Relaxed structures: BiAsO4

Films of BiAsO4 with (001) faces were cut to different thicknesses. Each has the bulk's composition, and bare surfaces. The in-plane lattice was held at the bulk's, and all atoms relaxed.

The (001) surface of BiAsO4 (I41/a), 5.9 Å film, relaxed in PBE (Quantum ESPRESSO):
12
Lattice="5.1648 0 0 0 5.1648 0 0 0 17.8047" pbc="T T F"
O 3.944 1.771 6.537
O 1.221 3.394 6.537
As 0 2.582 7.411
Bi 2.582 0 7.536
O 0.796 1.287 8.38
O 4.369 3.878 8.38
O 3.379 1.287 9.425
O 1.786 3.878 9.425
Bi 0 0 10.269
As 2.582 2.582 10.393
O 1.362 1.771 11.268
O 3.803 3.394 11.268

The (001) surface of BiAsO4 (I41/a), 8.9 Å film, relaxed in PBE (Quantum ESPRESSO):
18
Lattice="5.1648 0 0 0 5.1648 0 0 0 20.7718" pbc="T T F"
O 3.963 1.723 6.522
O 1.201 3.441 6.522
As 0 2.582 7.394
Bi 2.582 0 7.527
O 0.817 1.337 8.381
O 4.348 3.828 8.381
O 3.308 1.272 9.483
O 1.857 3.893 9.483
Bi 0 0 10.386
As 2.582 2.582 10.386
O 1.272 1.857 11.289
O 3.893 3.308 11.289
O 3.828 0.817 12.391
O 1.337 4.348 12.391
Bi 0 2.582 13.245
As 2.582 0 13.378
O 1.723 1.201 14.25
O 3.441 3.963 14.25

The (001) surface of BiAsO4 (I41/a), 11.9 Å film, relaxed in PBE (Quantum ESPRESSO):
24
Lattice="5.1648 0 0 0 5.1648 0 0 0 23.7389" pbc="T T F"
O 3.965 1.728 6.518
O 1.2 3.437 6.518
As 0 2.582 7.394
Bi 2.582 0 7.518
O 0.819 1.334 8.38
O 4.346 3.831 8.38
O 3.325 1.268 9.457
O 1.84 3.897 9.457
Bi 0 0 10.368
As 2.582 2.582 10.356
O 1.304 1.862 11.283
O 3.861 3.303 11.283
O 3.861 0.72 12.456
O 1.304 4.444 12.456
As 2.582 0 13.383
Bi 0 2.582 13.371
O 1.84 1.315 14.282
O 3.325 3.85 14.282
O 4.346 1.248 15.359
O 0.819 3.916 15.359
Bi 2.582 2.582 16.221
As 0 0 16.345
O 1.2 0.854 17.221
O 3.965 4.311 17.221
